Relaxed structures: Ga2SiO5

Biaxial strain was applied to Ga2SiO5 in the (010) plane. Positive strain is tensile. Indices refer to the conventional cell of the ordered crystal (Pnma). The atoms and the rest of the lattice relaxed, so that the only stress is the imposed one.

Ga2SiO5 (Pnma), -1% biaxial strain in the (010) plane, relaxed in PBE (Quantum ESPRESSO):
{"group": "Pnma", "cell": {"a": 7.943, "b": 6.026, "c": 7.727}, "sites": [["Ga", "4a", 0, 0, 0], ["Ga", "4c", 0.1527, 0.75, 0.6344], ["O", "4c", 0.0083, 0.75, 0.4548], ["O", "4c", 0.059, 0.75, 0.853], ["O", "4c", 0.1014, 0.25, 0.8649], ["O", "8d", 0.2273, 0.523, 0.1269], ["Si", "4c", 0.1586, 0.25, 0.6592]]}

Ga2SiO5 (Pnma), -2% biaxial strain in the (010) plane, relaxed in PBE (Quantum ESPRESSO):
{"group": "Pnma", "cell": {"a": 7.863, "b": 6.066, "c": 7.649}, "sites": [["Ga", "4a", 0, 0, 0], ["Ga", "4c", 0.1561, 0.75, 0.6331], ["O", "4c", 0.0093, 0.75, 0.4529], ["O", "4c", 0.0601, 0.75, 0.8521], ["O", "4c", 0.1049, 0.25, 0.8679], ["O", "8d", 0.2257, 0.5239, 0.1278], ["Si", "4c", 0.1602, 0.25, 0.66]]}

Ga2SiO5 (Pnma), -3% biaxial strain in the (010) plane, relaxed in PBE (Quantum ESPRESSO):
{"group": "Pnma", "cell": {"a": 7.783, "b": 6.111, "c": 7.571}, "sites": [["Ga", "4a", 0, 0, 0], ["Ga", "4c", 0.1598, 0.75, 0.6314], ["O", "4c", 0.0102, 0.75, 0.451], ["O", "4c", 0.0614, 0.75, 0.8513], ["O", "4c", 0.1086, 0.25, 0.8712], ["O", "8d", 0.2241, 0.5248, 0.1292], ["Si", "4c", 0.1619, 0.25, 0.661]]}

Ga2SiO5 (Pnma), -3% biaxial strain in the (010) plane, other dimensions held, relaxed in PBE (Quantum ESPRESSO):
{"group": "Pnma", "cell": {"a": 7.783, "b": 5.99, "c": 7.571}, "sites": [["Ga", "4a", 0, 0, 0], ["Ga", "4c", 0.1575, 0.75, 0.6305], ["O", "4c", 0.0106, 0.75, 0.4485], ["O", "4c", 0.0624, 0.75, 0.8509], ["O", "4c", 0.1092, 0.25, 0.8716], ["O", "8d", 0.2227, 0.5236, 0.1303], ["Si", "4c", 0.162, 0.25, 0.6622]]}
